Co2ZnSi (Fm-3m)

The starting structure is a calculated one from the Alexandria database (agm002187234).

The geometry is from r2SCAN (VASP, 450 eV cutoff) under symmetry constraints. Single-point runs followed with the hybrid HSE06 (VASP). Values from PBEsol (VASP) and the machine-learned potential MACE-MPA-0 follow a separate relaxation.

Computing times, on virtual CPUs of a shared Intel Xeon server
Method | k-points | One run
r2SCAN (VASP) | 13×13×13 | not given
r2SCAN (GPAW) | 13×13×13 | 58 s on 4 CPUs
PBEsol (VASP) | 13×13×13 | not given
r2SCAN+rVV10 (VASP) | 13×13×13 | not given
HSE06 (VASP) | 12×12×12 | not given
MACE-MPA-0 | n/a | under 1 s on 1 CPU
PBEsol+DMFT (w2dynamics) | 10×10×10 | not given
One run is the wall time to compute the 4-atom cell from scratch, at fixed geometry with those k-points, plus any analysis of its bands, orbitals and charges, which differs between methods. HSE06 (VASP) takes its exact exchange from every second k-point along each axis. DMFT's k-points and times are for primitive cells, which can have fewer atoms, and one run covers its bands and all the iterations of its loop.

The properties listed below are for a state with no moment on Co. HSE06 tends to make a metal's bands too wide and its moments too large, so a GGA is often nearer to measurement. The density of states is a broadened average over interpolated bands, and can be 20% or more from the value at the Fermi level itself. A review of the runs doubts the density of states, as the average over energy may be far from the value at the Fermi level itself, and can even change the other way.

data_Co2ZnSi
_symmetry_space_group_name_H-M 'Fm-3m'
_symmetry_Int_Tables_number 225
_cell_length_a 5.56
_cell_length_b 5.56
_cell_length_c 5.56
_cell_angle_alpha 90
_cell_angle_beta 90
_cell_angle_gamma 90
loop_
_atom_site_label
_atom_site_fract_x
_atom_site_fract_y
_atom_site_fract_z
Si1 0 0 0.5
Co1 0.25 0.25 0.25
Zn1 0 0 0

Property | Method and value
Formation energy (eV/atom) | r2SCAN gives −0.244, PBEsol gives −0.407, MACE-MPA-0 gives −0.315
Volume per atom (Å³) | r2SCAN gives 10.74, PBEsol gives 10.71, MACE-MPA-0 gives 11.19
Bulk modulus (GPa) | PBEsol gives 227, MACE-MPA-0 gives 209
Density of states at E_F (states/eV per atom) | r2SCAN gives 0.59, HSE06 gives 0.26, PBEsol gives 0.67
Shear modulus (GPa) | PBEsol gives 79, MACE-MPA-0 gives 80
Debye temperature from elasticity (K) | PBEsol gives 472, MACE-MPA-0 gives 476
Highest phonon at Γ (cm⁻¹) | PBEsol gives 311, MACE-MPA-0 gives 263

It has no band gap in r2SCAN, and the states at the Fermi level are mainly Co d. It has none in HSE06 either. Dynamical mean-field theory (PBEsol+DMFT in w2dynamics; U = 7.3 eV and J = 0.88 eV on Co d) describes the paramagnet at 600 K. Such results depend on U and J. The paramagnet is a Fermi liquid. It has a mass enhancement of 1.4 and no large unscreened d moment.

At 0 K, PBEsol finds no imaginary vibration at the zone centre.